Crystal record: V3Fe3C (Fd-3m)

The starting structure is Materials Project mp-1193313.

VASP relaxed the atoms and the lattice in PBE, with PBE PAW potentials (C, V_pv, Fe_pv), a 520 eV cutoff, Gaussian smearing of 0.1 eV and 4×4×4 k-points along the computed cell's own vectors. The spins are collinear and spin–orbit coupling is left out, so no moment has an orbital part. An atom's moment is the part within a sphere round it, so the atoms' moments needn't add up to the cell's. In a test, such moments on V to Ni lay typically 0.2 to 0.4 μB from measured ordered moments. In a test, a search of spin orders like the one below ended with antiparallel spins for three in four known antiferromagnets, and with parallel ones for seven in eight ferromagnets.

Computing times, on virtual CPUs of a shared Intel Xeon server
Method | k-points | Work | Runs | Total CPU time
PBE (VASP) | 4×4×4 | 1 cell of 28 atoms, relaxed | 5 | 7.7 h
A total includes any relaxation, mostly from another method's geometry, and further runs for band edges, spin states, other properties or references, whose cells and meshes can differ.

The PBE formation energy is against the pure elements, each relaxed by the same method, and has no fitted corrections. In a test on known compounds, such values lay typically 0.05 eV per atom from measured enthalpies, and over 0.18 in one case of ten. It doesn't show whether the crystal is stable against other compounds.

The crystal is cubic (Fd-3m). Its 28-atom cell in extended XYZ format, in Å:
28
Lattice="0 5.3814 5.3814 5.3814 0 5.3814 5.3814 5.3814 0" pbc="T T T"
C 1.345 4.036 4.036
C 4.036 1.345 4.036
C 4.036 4.036 1.345
C 1.345 1.345 1.345
V 5.381 5.381 8.693
V 5.381 5.381 2.07
V 5.381 8.693 5.381
V 5.381 2.07 5.381
V 8.693 5.381 5.381
V 2.07 5.381 5.381
V 2.691 2.691 4.76
V 2.691 2.691 0.621
V 2.691 4.76 2.691
V 2.691 0.621 2.691
V 4.76 2.691 2.691
V 0.621 2.691 2.691
Fe 6.727 4.036 4.036
Fe 4.036 6.727 4.036
Fe 4.036 4.036 6.727
Fe 6.727 6.727 6.727
Fe 4.484 6.278 6.278
Fe 6.278 4.484 6.278
Fe 6.278 6.278 4.484
Fe 4.484 4.484 4.484
Fe 8.969 7.175 7.175
Fe 7.175 8.969 7.175
Fe 7.175 7.175 8.969
Fe 8.969 8.969 8.969

Spin moments in μB, in the same order of atoms:
PBE: 0.02 0.02 0.02 0.02 −0.34 −0.34 −0.34 −0.34 −0.34 −0.34 −0.34 −0.34 −0.34 −0.34 −0.34 −0.34 1.42 1.42 1.42 1.42 1.28 1.28 1.28 1.28 1.28 1.28 1.28 1.28

Net spin moment of the 28-atom cell: PBE gives 11.24 μB
Formation energy: PBE gives −0.236 eV/atom
Volume: PBE gives 11.13 Å³ per atom

In PBE the state given has antiparallel spins that don't cancel, and no gap or one of under 0.1 eV. Its spins started with sizes of 2.5 μB on V and 3 μB on Fe. The crystal was first relaxed from a start with parallel spins, and two other patterns of signs were then tried at that geometry. The first state is the one given. The nearest other had no atom with a moment of 0.1 μB or more, with a net moment of 0.00 μB for this cell, and lay 35 meV per atom of Fe above it. An order that wasn't tried may lie lower. The relaxation kept the symmetry of the atoms and their starting spins. Any distortions of under 0.02 Å were then averaged out.